Relaxed structures: Ti2Pt2SiGe

In Ti2Pt2SiGe, one Pt atom in 8 was replaced by Co, Cu or Ir. All runs used one cell of 24 atoms, in which the atoms and the lattice relaxed.

Co substituting for Pt in Ti2Pt2SiGe (P-4m2), 1 in 8, spin-polarized, relaxed in r2SCAN:
{"group": "Imm2", "cell": {"a": 8.29, "b": 8.302, "c": 11.747}, "sites": [["Co", "2b", 0, 0.5, 0.1284], ["Ge", "4c", 0.2402, 0.5, 0.0047], ["Ge", "4c", 0.248, 0, 0.9988], ["Pt", "2a", 0, 0, 0.1292], ["Pt", "2a", 0, 0, 0.6278], ["Pt", "2b", 0, 0.5, 0.6285], ["Pt", "8e", 0.2492, 0.2494, 0.3714], ["Si", "4d", 0, 0.2479, 0.7509], ["Si", "4d", 0, 0.2587, 0.2454], ["Ti", "4c", 0.2374, 0.5, 0.2443], ["Ti", "4c", 0.2494, 0, 0.2504], ["Ti", "4d", 0, 0.2494, 0.4998], ["Ti", "4d", 0, 0.2607, 0.006]]}

Co substituting for Pt in Ti2Pt2SiGe (P-4m2), 1 in 8, spin-polarized, relaxed in PBEsol:
{"group": "Imm2", "cell": {"a": 8.251, "b": 8.263, "c": 11.696}, "sites": [["Co", "2b", 0, 0.5, 0.8717], ["Ge", "4c", 0.2399, 0.5, 0.9952], ["Ge", "4c", 0.2481, 0, 0.0012], ["Pt", "2a", 0, 0, 0.3722], ["Pt", "2a", 0, 0, 0.8708], ["Pt", "2b", 0, 0.5, 0.3715], ["Pt", "8e", 0.2492, 0.2494, 0.6285], ["Si", "4d", 0, 0.2481, 0.2493], ["Si", "4d", 0, 0.259, 0.7548], ["Ti", "4c", 0.2376, 0.5, 0.7556], ["Ti", "4c", 0.2493, 0, 0.7495], ["Ti", "4d", 0, 0.2493, 0.5002], ["Ti", "4d", 0, 0.2605, 0.9941]]}

Cu substituting for Pt in Ti2Pt2SiGe (P-4m2), 1 in 8, spin-polarized, relaxed in r2SCAN:
{"group": "Imm2", "cell": {"a": 8.315, "b": 8.325, "c": 11.778}, "sites": [["Cu", "2b", 0, 0.5, 0.1287], ["Ge", "4c", 0.2436, 0.5, 0.0028], ["Ge", "4c", 0.25, 0, 0.9998], ["Pt", "2a", 0, 0, 0.1285], ["Pt", "2a", 0, 0, 0.6289], ["Pt", "2b", 0, 0.5, 0.6287], ["Pt", "8e", 0.25, 0.2496, 0.871], ["Si", "4d", 0, 0.2499, 0.7498], ["Si", "4d", 0, 0.2531, 0.2482], ["Ti", "4c", 0.245, 0.5, 0.2475], ["Ti", "4c", 0.2494, 0.5, 0.7499], ["Ti", "4d", 0, 0.2503, 0.5004], ["Ti", "4d", 0, 0.2546, 0.0022]]}

Cu substituting for Pt in Ti2Pt2SiGe (P-4m2), 1 in 8, spin-polarized, relaxed in PBEsol:
{"group": "Imm2", "cell": {"a": 8.276, "b": 8.285, "c": 11.722}, "sites": [["Cu", "2a", 0, 0, 0.1283], ["Ge", "4c", 0.2437, 0, 0.0028], ["Ge", "4c", 0.2499, 0, 0.4998], ["Pt", "2a", 0, 0, 0.6287], ["Pt", "2b", 0, 0.5, 0.1284], ["Pt", "2b", 0, 0.5, 0.6288], ["Pt", "8e", 0.25, 0.2503, 0.8711], ["Si", "4d", 0, 0.2467, 0.2481], ["Si", "4d", 0, 0.25, 0.7498], ["Ti", "4c", 0.245, 0, 0.2475], ["Ti", "4c", 0.2494, 0, 0.7499], ["Ti", "4d", 0, 0.2456, 0.0022], ["Ti", "4d", 0, 0.2497, 0.5004]]}

Ir substituting for Pt in Ti2Pt2SiGe (P-4m2), 1 in 8, spin-polarized, relaxed in r2SCAN:
{"group": "Imm2", "cell": {"a": 8.348, "b": 8.349, "c": 11.822}, "sites": [["Ge", "4d", 0, 0.2474, 0.7514], ["Ge", "4d", 0, 0.2505, 0.2498], ["Ir", "2a", 0, 0, 0.8784], ["Pt", "2a", 0, 0, 0.3786], ["Pt", "2b", 0, 0.5, 0.3792], ["Pt", "2b", 0, 0.5, 0.8778], ["Pt", "8e", 0.2492, 0.2507, 0.6215], ["Si", "4c", 0.2464, 0, 0.9983], ["Si", "4c", 0.2495, 0.5, 0.0003], ["Ti", "4c", 0.2483, 0, 0.7511], ["Ti", "4c", 0.2498, 0.5, 0.7498], ["Ti", "4d", 0, 0.248, 0.9992], ["Ti", "4d", 0, 0.2504, 0.5001]]}

Ir substituting for Pt in Ti2Pt2SiGe (P-4m2), 1 in 8, spin-polarized, relaxed in PBEsol:
{"group": "Imm2", "cell": {"a": 8.307, "b": 8.311, "c": 11.773}, "sites": [["Ge", "4c", 0.2476, 0.5, 0.9988], ["Ge", "4c", 0.2496, 0, 0.0003], ["Ir", "2b", 0, 0.5, 0.8716], ["Pt", "2a", 0, 0, 0.3722], ["Pt", "2a", 0, 0, 0.8708], ["Pt", "2b", 0, 0.5, 0.3714], ["Pt", "8e", 0.2493, 0.2493, 0.6284], ["Si", "4d", 0, 0.2495, 0.2498], ["Si", "4d", 0, 0.2535, 0.7516], ["Ti", "4c", 0.248, 0.5, 0.7508], ["Ti", "4c", 0.2497, 0, 0.7499], ["Ti", "4d", 0, 0.2499, 0.5001], ["Ti", "4d", 0, 0.2516, 0.9989]]}
